Relaxed structures: LaPtAs

Films of LaPtAs with (110) faces were cut to different thicknesses. Each has the bulk's composition, and bare surfaces. Indices refer to the conventional cell of the ordered crystal (I41md). The in-plane lattice was held at the bulk's, and all atoms relaxed.

The (110) surface of LaPtAs (I41md), 4.5 Å film, relaxed in r2SCAN:
9
Lattice="8.154 -0.0115 0 -2.1993 5.5819 0 0 0 15.9667" pbc="T T F"
As 1.188 0.631 6.344
La -1.044 2.969 6.608
Pt 4.87 5.29 6.922
As 4.981 0.351 7.983
La 2.82 2.723 7.983
Pt 0.504 5.035 7.983
Pt 6.07 2.244 9.044
La -2.037 5.49 9.359
As 0.2 3.139 9.622

The (110) surface of LaPtAs (I41md), 4.5 Å film, relaxed in PBEsol:
9
Lattice="8.0925 0.0001 0 -2.1749 5.5199 0 0 0 15.9667" pbc="T T F"
As 1.169 0.618 6.38
La -1.017 2.905 6.614
Pt 4.847 5.173 6.942
As 4.959 0.36 7.983
La 2.814 2.703 7.983
Pt 0.534 4.993 7.983
Pt 5.986 2.284 9.025
La -2.024 5.462 9.353
As 0.189 3.106 9.587

The (110) surface of LaPtAs (I41md), 5.9 Å film, relaxed in r2SCAN:
12
Lattice="8.154 -0.0115 0 -2.1993 5.5819 0 0 0 17.4501" pbc="T T F"
As 1.255 0.468 6.461
La -1.102 2.869 6.786
Pt 4.977 5.16 6.944
As 5.045 0.511 7.611
La 2.952 2.764 7.85
Pt 0.666 4.948 8.071
Pt 5.843 2.151 9.379
La 5.93 5.549 9.6
As -0.132 3.308 9.839
Pt 1.999 2.375 10.506
La 4.074 0.073 10.664
As 4.232 3.253 10.989

The (110) surface of LaPtAs (I41md), 5.9 Å film, relaxed in PBEsol:
12
Lattice="8.0925 0.0001 0 -2.1749 5.5199 0 0 0 17.4501" pbc="T T F"
As 1.242 0.489 6.482
La -1.085 2.829 6.807
Pt 4.954 5.092 6.961
As 5.005 0.51 7.611
La 2.94 2.739 7.857
Pt 0.657 4.903 8.077
Pt 5.79 2.143 9.373
La 5.899 5.499 9.593
As -0.129 3.27 9.839
Pt 1.995 2.332 10.489
La 4.048 0.069 10.643
As 4.201 3.249 10.968

The (110) surface of LaPtAs (I41md), 7.4 Å film, relaxed in r2SCAN:
15
Lattice="8.154 -0.0115 0 -2.1993 5.5819 0 0 0 18.9335" pbc="T T F"
As 1.219 0.585 6.326
La -1.144 2.902 6.721
Pt 4.951 5.205 6.807
As 5.113 0.509 7.845
La 2.881 2.8 8.014
Pt 0.623 5.167 7.956
La 0.032 0.013 9.467
Pt 5.807 2.288 9.467
As 0.072 3.253 9.467
La 1.817 5.5 10.919
Pt 1.781 2.228 10.978
As 4.086 3.115 11.088
Pt 4.971 5.153 12.127
La -1.056 2.679 12.213
As 1.29 0.404 12.607

The (110) surface of LaPtAs (I41md), 7.4 Å film, relaxed in PBEsol:
15
Lattice="8.0925 0.0001 0 -2.1749 5.5199 0 0 0 18.9335" pbc="T T F"
As 1.201 0.624 6.371
La 6.958 2.856 6.751
Pt 4.932 5.131 6.821
As 5.085 0.485 7.883
La 2.862 2.779 8.029
Pt 0.62 5.119 7.957
La 0.03 0.012 9.467
Pt 5.772 2.274 9.467
As 0.076 3.218 9.467
La 1.814 5.44 10.904
Pt 1.77 2.2 10.977
As 4.049 3.114 11.051
Pt 4.932 5.132 12.113
La 7.036 2.658 12.183
As 1.304 0.363 12.562

The (110) surface of LaPtAs (I41md), 8.9 Å film, relaxed in r2SCAN:
18
Lattice="8.154 -0.0115 0 -2.1993 5.5819 0 0 0 20.4168" pbc="T T F"
As 1.236 0.564 6.43
La -1.108 2.885 6.732
Pt 4.981 5.146 6.848
As 5.08 0.519 7.644
La 2.92 2.801 7.969
Pt 0.655 5.056 8.002
Pt 5.906 2.125 9.409
La 5.97 5.528 9.545
As 0.064 3.236 9.607
As 4.141 3.23 10.809
La 1.893 5.534 10.872
Pt 1.829 2.131 11.008
La 6.997 2.795 12.448
Pt 4.732 5.05 12.415
As 1.003 0.525 12.773
Pt 0.904 5.152 13.569
La 2.969 2.88 13.685
As 5.313 0.559 13.987

The (110) surface of LaPtAs (I41md), 8.9 Å film, relaxed in PBEsol:
18
Lattice="8.0925 0.0001 0 -2.1749 5.5199 0 0 0 20.4168" pbc="T T F"
As 1.215 0.599 6.477
La -1.091 2.836 6.767
Pt 4.962 5.06 6.873
As 5.058 0.503 7.69
La 2.903 2.773 8.01
Pt 0.653 5.026 8.01
Pt 5.858 2.117 9.427
La 5.933 5.475 9.547
As 0.059 3.214 9.605
As 4.105 3.214 10.812
La 1.887 5.475 10.87
Pt 1.812 2.117 10.989
La 6.949 2.773 12.407
Pt 4.699 5.026 12.407
As 1.012 0.503 12.727
Pt 0.916 5.06 13.544
La 2.955 2.836 13.649
As 5.261 0.599 13.94
